Relaxed structures: YInAlN3

Hydrostatic pressure was applied to YInAlN3. The atoms and the lattice relaxed at each pressure.

YInAlN3 (I4mm), at 2.5 GPa, relaxed in PBEsol (VASP):
{"group": "I4mm", "cell": {"a": 3.281, "c": 13.249}, "sites": [["Al", "2a", 0, 0, 0.9995], ["In", "2a", 0, 0, 0.3376], ["N", "2a", 0, 0, 0.153], ["N", "2a", 0, 0, 0.4976], ["N", "2a", 0, 0, 0.8476], ["Y", "2a", 0, 0, 0.6646]]}

YInAlN3 (I4mm), at 5 GPa, relaxed in PBEsol (VASP):
{"group": "I4mm", "cell": {"a": 3.265, "c": 13.204}, "sites": [["Al", "2a", 0, 0, 0.9996], ["In", "2a", 0, 0, 0.3373], ["N", "2a", 0, 0, 0.1531], ["N", "2a", 0, 0, 0.4976], ["N", "2a", 0, 0, 0.8476], ["Y", "2a", 0, 0, 0.6649]]}

YInAlN3 (I4mm), at 7.5 GPa, relaxed in PBEsol (VASP):
{"group": "I4mm", "cell": {"a": 3.25, "c": 13.162}, "sites": [["Al", "2a", 0, 0, 0.9996], ["In", "2a", 0, 0, 0.3371], ["N", "2a", 0, 0, 0.1531], ["N", "2a", 0, 0, 0.4976], ["N", "2a", 0, 0, 0.8475], ["Y", "2a", 0, 0, 0.6651]]}

YInAlN3 (I4mm), at 10 GPa, relaxed in PBEsol (VASP):
{"group": "I4mm", "cell": {"a": 3.236, "c": 13.122}, "sites": [["Al", "2a", 0, 0, 0.9997], ["In", "2a", 0, 0, 0.3369], ["N", "2a", 0, 0, 0.1531], ["N", "2a", 0, 0, 0.4976], ["N", "2a", 0, 0, 0.8474], ["Y", "2a", 0, 0, 0.6653]]}
